Na2LiClBr2 (P3m1)

This crystal was derived from Ag2CuClBr2 (P3m1; itself made from AgBr by substitution) by replacing Ag by Li, then replacing Li by Na, then replacing Cu by Li.

Method
PBE: plane-wave DFT (GPAW), gave the structure
PET-MAD-S 1.6: machine-learned potential, relaxed for itself
PBEsol: plane-wave DFT (VASP), relaxed for itself

Computing times, on virtual CPUs of a shared server
Method | k-points | One run
PBE (GPAW) | 7×7×3 | 40 s on 2 CPUs
PBEsol (VASP) | 7×7×3 | not given
PET-MAD-S 1.6 | n/a | under 1 s on 1 CPU
One run is the wall time to compute the 6-atom cell from scratch, at fixed geometry with those k-points, plus any analysis of its bands, orbitals and charges, which differs between methods.

The formation energy's elemental references include the Br2 molecule.

Structure
data_Na2LiClBr2
_symmetry_space_group_name_H-M 'P3m1'
_symmetry_Int_Tables_number 156
_cell_length_a 4.054
_cell_length_b 4.054
_cell_length_c 10.029
_cell_angle_alpha 90
_cell_angle_beta 90
_cell_angle_gamma 120
loop_
_atom_site_label
_atom_site_fract_x
_atom_site_fract_y
_atom_site_fract_z
Cl1 0 0 0.4848
Li1 0.3333 0.6667 0.3418
Br1 0.3333 0.6667 0.8287
Br2 0.6667 0.3333 0.1909
Na1 0 0 0.0074
Na2 0.6667 0.3333 0.6465

Li has 3 Br at 2.79 and 3 Cl at 2.75 Å.

Properties
Property | PBE | PET-MAD-S 1.6 | PBEsol
Band gap (eV) | 4.30 | n/a | 4.28
Formation energy (eV/atom) | −1.695 | −1.938 | n/a
Volume per atom (Å³) | 23.79 | 22.94 | 22.61
Bulk modulus (GPa) | n/a | 25 | n/a
Harmonic-mean electron mass (m_e) | 0.360 | n/a | 0.347
Harmonic-mean hole mass (m_e) | 1.10 | n/a | 1.00

In PBE the gap is direct; the valence edge is mainly Br p; the conduction edge is mainly Na s and Br s.

Stability
At 0 K, PET-MAD-S 1.6 finds no imaginary vibration in a supercell of 24 atoms.